Relaxed structures: RuNiAl2

In RuNiAl2, every Al atom was replaced by Ti, Ag or Pt. Each began in the structure of RuNiAl2, and the atoms and the lattice relaxed within its symmetry.

RuNiPt2 (P4/mmm), spin-polarized, unstable to distortion according to a learned potential, relaxed in PBE (VASP):
{"group": "P4/mmm", "cell": {"a": 3.277, "c": 5.328}, "sites": [["Ni", "1b", 0, 0, 0.5], ["Pt", "2h", 0.5, 0.5, 0.2536], ["Ru", "1a", 0, 0, 0]]}

RuNiTi2 (P4/mmm), held on the lattice of RuNiAl2, relaxed in PBE (VASP):
{"group": "P4/mmm", "cell": {"a": 3.003, "c": 5.72}, "sites": [["Ni", "1b", 0, 0, 0.5], ["Ru", "1a", 0, 0, 0], ["Ti", "2h", 0.5, 0.5, 0.2565]]}
